Relaxed structures: ZnIn5

Biaxial strain was applied to ZnIn5 in the (0001) plane. Positive strain is tensile. The atoms and the rest of the lattice relaxed, so that the only stress is the imposed one.

ZnIn5 (R32), unstable to distortion according to a learned potential, relaxed in PBEsol (VASP):
{"group": "R32", "cell": {"a": 5.59, "c": 16.021}, "sites": [["In", "6c", 0, 0, 0.3353], ["In", "9e", 0, 0.6595, 0.5], ["Zn", "3a", 0, 0, 0]]}

ZnIn5 (R32), unstable to distortion according to a learned potential, relaxed in optB88-vdW (SIESTA):
{"group": "R32", "cell": {"a": 5.779, "c": 16.492}, "sites": [["In", "6c", 0, 0, 0.3353], ["In", "9e", 0, 0.6585, 0.5], ["Zn", "3a", 0, 0, 0]]}

ZnIn5 (R32), -0.5% biaxial strain in the (0001) plane, relaxed in r2SCAN (VASP):
{"group": "R32", "cell": {"a": 5.603, "c": 16.298}, "sites": [["In", "6c", 0, 0, 0.3355], ["In", "9e", 0, 0.6602, 0.5], ["Zn", "3a", 0, 0, 0]]}

ZnIn5 (R32), -0.5% biaxial strain in the (0001) plane, relaxed in PBEsol (VASP):
{"group": "R32", "cell": {"a": 5.562, "c": 16.091}, "sites": [["In", "6c", 0, 0, 0.3353], ["In", "9e", 0, 0.6601, 0.5], ["Zn", "3a", 0, 0, 0]]}

ZnIn5 (R32), +0.5% biaxial strain in the (0001) plane, relaxed in r2SCAN (VASP):
{"group": "R32", "cell": {"a": 5.66, "c": 16.144}, "sites": [["In", "6c", 0, 0, 0.3355], ["In", "9e", 0, 0.6589, 0.5], ["Zn", "3a", 0, 0, 0]]}

ZnIn5 (R32), +0.5% biaxial strain in the (0001) plane, relaxed in PBEsol (VASP):
{"group": "R32", "cell": {"a": 5.618, "c": 15.957}, "sites": [["In", "6c", 0, 0, 0.3354], ["In", "9e", 0, 0.659, 0.5], ["Zn", "3a", 0, 0, 0]]}

ZnIn5 (R32), +1% biaxial strain in the (0001) plane, relaxed in r2SCAN (VASP):
{"group": "R32", "cell": {"a": 5.688, "c": 16.081}, "sites": [["In", "6c", 0, 0, 0.3356], ["In", "9e", 0, 0.6582, 0.5], ["Zn", "3a", 0, 0, 0]]}

ZnIn5 (R32), +1% biaxial strain in the (0001) plane, relaxed in PBEsol (VASP):
{"group": "R32", "cell": {"a": 5.646, "c": 15.891}, "sites": [["In", "6c", 0, 0, 0.3357], ["In", "9e", 0, 0.658, 0.5], ["Zn", "3a", 0, 0, 0]]}

ZnIn5 (R32), +1% biaxial strain in the (0001) plane, relaxed in optB88-vdW (SIESTA):
{"group": "R32", "cell": {"a": 5.837, "c": 16.381}, "sites": [["In", "6c", 0, 0, 0.3356], ["In", "9e", 0, 0.6572, 0.5], ["Zn", "3a", 0, 0, 0]]}

ZnIn5 (R32), +1% biaxial strain in the (0001) plane, other dimensions held, relaxed in r2SCAN (VASP):
{"group": "R32", "cell": {"a": 5.688, "c": 16.218}, "sites": [["In", "6c", 0, 0, 0.3354], ["In", "9e", 0, 0.6589, 0.5], ["Zn", "3a", 0, 0, 0]]}

ZnIn5 (R32), +1% biaxial strain in the (0001) plane, other dimensions held, relaxed in PBEsol (VASP):
{"group": "R32", "cell": {"a": 5.646, "c": 16.024}, "sites": [["In", "6c", 0, 0, 0.3355], ["In", "9e", 0, 0.6588, 0.5], ["Zn", "3a", 0, 0, 0]]}
